Relaxed structures: CaGaGeH

In CaGaGeH, every Ge atom was replaced by Si or Sn. Each began in the structure of CaGaGeH, and the atoms and the lattice relaxed within its symmetry.

CaGaGeH (P3m1), relaxed in LDA (VASP):
{"group": "P3m1", "cell": {"a": 4.059, "c": 4.569}, "sites": [["Ca", "1b", "1/3", "2/3", 0.0044], ["Ga", "1a", 0, 0, 0.4377], ["Ge", "1c", "2/3", "1/3", 0.5777], ["H", "1a", 0, 0, 0.0613]]}

CaGaGeH (P3m1), relaxed in PBE+D3 (CP2K):
{"group": "P3m1", "cell": {"a": 4.141, "c": 4.726}, "sites": [["Ca", "1b", "1/3", "2/3", 0.0027], ["Ga", "1a", 0, 0, 0.4337], ["Ge", "1c", "2/3", "1/3", 0.5794], ["H", "1a", 0, 0, 0.0655]]}

CaGaSiH (P3m1), relaxed in r2SCAN (VASP):
{"group": "P3m1", "cell": {"a": 4.067, "c": 4.763}, "sites": [["Ca", "1b", "1/3", "2/3", 0.9991], ["Ga", "1a", 0, 0, 0.4424], ["H", "1a", 0, 0, 0.0783], ["Si", "1c", "2/3", "1/3", 0.5614]]}

CaGaSiH (P3m1), relaxed in PBE+D3 (CP2K):
{"group": "P3m1", "cell": {"a": 4.075, "c": 4.689}, "sites": [["Ca", "1b", "1/3", "2/3", 0.0011], ["Ga", "1a", 0, 0, 0.4435], ["H", "1a", 0, 0, 0.0688], ["Si", "1c", "2/3", "1/3", 0.5679]]}

CaGaSnH (P3m1), relaxed in LDA (VASP):
{"group": "P3m1", "cell": {"a": 4.28, "c": 4.735}, "sites": [["Ca", "1b", "1/3", "2/3", 0.0301], ["Ga", "1a", 0, 0, 0.4126], ["H", "1a", 0, 0, 0.0532], ["Sn", "1c", "2/3", "1/3", 0.5853]]}

CaGaSnH (P3m1), relaxed in r2SCAN (VASP):
{"group": "P3m1", "cell": {"a": 4.351, "c": 4.956}, "sites": [["Ca", "1b", "1/3", "2/3", 0.0248], ["Ga", "1a", 0, 0, 0.4117], ["H", "1a", 0, 0, 0.0687], ["Sn", "1c", "2/3", "1/3", 0.5761]]}

CaGaSnH (P3m1), relaxed in PBE+D3 (CP2K):
{"group": "P3m1", "cell": {"a": 4.384, "c": 4.878}, "sites": [["Ca", "1b", "1/3", "2/3", 0.0285], ["Ga", "1a", 0, 0, 0.4105], ["H", "1a", 0, 0, 0.0571], ["Sn", "1c", "2/3", "1/3", 0.5851]]}

CaGaSiH (P3m1), held on the lattice of CaGaGeH, relaxed in PBE (GPAW) (doubtful):
{"group": "P3m1", "cell": {"a": 4.165, "c": 4.812}, "sites": [["Ca", "1b", "1/3", "2/3", 0.9996], ["Ga", "1a", 0, 0, 0.4447], ["H", "1a", 0, 0, 0.0702], ["Si", "1c", "2/3", "1/3", 0.5667]]}

CaGaSiH (P3m1), held on the lattice of CaGaGeH, relaxed in LDA (VASP):
{"group": "P3m1", "cell": {"a": 4.059, "c": 4.569}, "sites": [["Ca", "1b", "1/3", "2/3", 0.0043], ["Ga", "1a", 0, 0, 0.4451], ["H", "1a", 0, 0, 0.0651], ["Si", "1c", "2/3", "1/3", 0.5666]]}

CaGaSiH (P3m1), held on the lattice of CaGaGeH, relaxed in r2SCAN (VASP):
{"group": "P3m1", "cell": {"a": 4.114, "c": 4.774}, "sites": [["Ca", "1b", "1/3", "2/3", 0.9984], ["Ga", "1a", 0, 0, 0.4427], ["H", "1a", 0, 0, 0.0793], ["Si", "1c", "2/3", "1/3", 0.5608]]}

CaGaSiH (P3m1), held on the lattice of CaGaGeH, relaxed in PBE+D3 (CP2K):
{"group": "P3m1", "cell": {"a": 4.141, "c": 4.726}, "sites": [["Ca", "1b", "1/3", "2/3", 0.9996], ["Ga", "1a", 0, 0, 0.4435], ["H", "1a", 0, 0, 0.0713], ["Si", "1c", "2/3", "1/3", 0.5668]]}
